Computed properties of Zr3Ti3Ga2 (P-6m2)

Zr3Ti3Ga2 was derived from Ti3Sn (P63/mmc) by making a 1 + 1 superlattice of Ti and Zr (0001) planes, then replacing Sn by Ga.

How was it computed?
Structure relaxed by r2SCAN in the program VASP. Also run on that structure: the hybrid HSE06 (VASP). Relaxed separately: PBEsol (GPAW) and the machine-learned potential MACE-MPA-0.

Computing times, on virtual CPUs of a shared Intel Xeon server
Method | k-points | One run
r2SCAN (VASP) | 7×7×7 | not given
PBEsol (GPAW) | 7×7×7 | 2.1 min on 2 CPUs
r2SCAN-L (VASP) | 7×7×7 | not given
HSE06 (VASP) | 6×6×6 | not given
MACE-MPA-0 | n/a | under 1 s on 1 CPU
PBEsol+DMFT (w2dynamics) | 8×8×8 | not given
One run is the wall time to compute the 8-atom cell from scratch, at fixed geometry with those k-points, plus any analysis of its bands, orbitals and charges, which differs between methods. HSE06 (VASP) takes its exact exchange from every second k-point along each axis. DMFT's k-points and times are for primitive cells, which can have fewer atoms, and one run covers its bands and all the iterations of its loop.

HSE06 tends to make a metal's bands too wide and its moments too large, so a GGA is often nearer to measurement. The density of states is a broadened average over interpolated bands, and can be 20% or more from the value at the Fermi level itself. A review of the runs doubts the density of states, as the average over energy may be far from the value at the Fermi level itself, and can even change the other way.

Where are the atoms?
data_Zr3Ti3Ga2
_symmetry_space_group_name_H-M 'P-6m2'
_symmetry_Int_Tables_number 187
_cell_length_a 5.949
_cell_length_b 5.949
_cell_length_c 4.833
_cell_angle_alpha 90
_cell_angle_beta 90
_cell_angle_gamma 120
loop_
_atom_site_label
_atom_site_fract_x
_atom_site_fract_y
_atom_site_fract_z
Zr1 0.3383 0.1692 0
Ti1 0.1753 0.3505 0.5
Ga1 0.3333 0.6667 0
Ga2 0.6667 0.3333 0.5

What does the calculation predict?
Formation energy (eV/atom): r2SCAN gives −0.292, PBEsol gives −0.299, MACE-MPA-0 gives −0.282
Volume per atom (Å³): r2SCAN gives 18.52, PBEsol gives 17.93, MACE-MPA-0 gives 18.46
Bulk modulus (GPa): MACE-MPA-0 gives 120
Density of states at E_F (states/eV per atom): r2SCAN gives 0.78, HSE06 gives 0.33, PBEsol gives 0.92

It has no band gap in r2SCAN, and the states at the Fermi level are mainly Ti d and Zr d. It has none in HSE06 either. Dynamical mean-field theory (PBEsol+DMFT in w2dynamics; U = 3.7 eV and J = 0.57 eV on Ti d) describes the paramagnet at 600 K. Such results depend on U and J. The paramagnet is a Fermi liquid. It has a mass enhancement of 1.2 and no large unscreened d moment.

What is known of its stability?
At 0 K, MACE-MPA-0 finds no imaginary vibration in a supercell of 64 atoms.